Crystal record: SrPbGeSe4 (Ama2)

This crystal was modelled from Sr2GeSe4 (Ama2) by replacing 50% of the Sr by Pb in an ordered pattern.

Method
The geometry is from r2SCAN (VASP, 500 eV cutoff) under symmetry constraints. Single-point runs followed with the hybrid HSE06 (VASP). Values from PBEsol (VASP) follow a separate relaxation.

Computing times, on virtual CPUs of a shared AMD EPYC server
Method | k-points | One run
r2SCAN (VASP) | 3×5×5 | not given
r2SCAN (GPAW) | 3×5×5 | 23 min on 8 CPUs
PBEsol (VASP) | 3×5×5 | not given
LAK (VASP) | 3×5×5 | not given
TASK (VASP) | 3×5×5 | not given
HSE06 (VASP) | 2×3×3 | not given
One run is the wall time to compute the 14-atom cell from scratch, at fixed geometry with those k-points, plus any analysis of its bands, orbitals and charges, which differs between methods.

Spin-orbit coupling is left out of the properties listed below, though the crystal holds Pb.

Properties
Property | Method and value
Band gap (eV) | r2SCAN gives 1.80, HSE06 gives 2.24, PBEsol gives 1.31
Formation energy (eV/atom) | r2SCAN gives −1.026, PBEsol gives −0.860
Volume per atom (Å³) | r2SCAN gives 29.23, PBEsol gives 27.78
Harmonic-mean electron mass (m_e) | r2SCAN gives 0.567, PBEsol gives 0.452
Harmonic-mean hole mass (m_e) | r2SCAN gives 0.95

In r2SCAN the gap is indirect; the valence edge is mainly Se p; the conduction edge is mainly Se p and Ge s.

Stability
At 0 K, the machine-learned potential PET-OMAD-S finds a vibration that is very soft or unstable. Its r2SCAN energy of mixing from Sr2GeSe4 and Pb2GeSe4 in the Ama2 structure is −13 meV/atom.

Structure
data_SrPbGeSe4
_symmetry_space_group_name_H-M 'Ama2'
_symmetry_Int_Tables_number 40
_cell_length_a 10.477
_cell_length_b 10.47
_cell_length_c 7.462
_cell_angle_alpha 90
_cell_angle_beta 90
_cell_angle_gamma 90
loop_
_atom_site_label
_atom_site_fract_x
_atom_site_fract_y
_atom_site_fract_z
Ge1 0.75 0.2209 0.4672
Se1 0.25 0.0829 0.8104
Se2 0.75 0.0573 0.2462
Se3 0.064 0.2826 0.1479
Sr1 0 0 0.9932
Pb1 0.25 0.1883 0.4272